Relaxed structures: Ba3Pd2Cd2

In Ba3Pd2Cd2, a fraction x of the Ba atoms was replaced by Sr. Every composition used one cell of 14 atoms with 6 of these sites, and the atoms and the lattice relaxed.

Sr3Pd2Cd2 (Immm), relaxed in r2SCAN (VASP):
{"group": "Immm", "cell": {"a": 4.465, "b": 4.477, "c": 20.412}, "sites": [["Cd", "4i", 0, 0, 0.4296], ["Pd", "4j", 0, 0.5, 0.3523], ["Sr", "2a", 0, 0, 0], ["Sr", "4j", 0, 0.5, 0.1897]]}
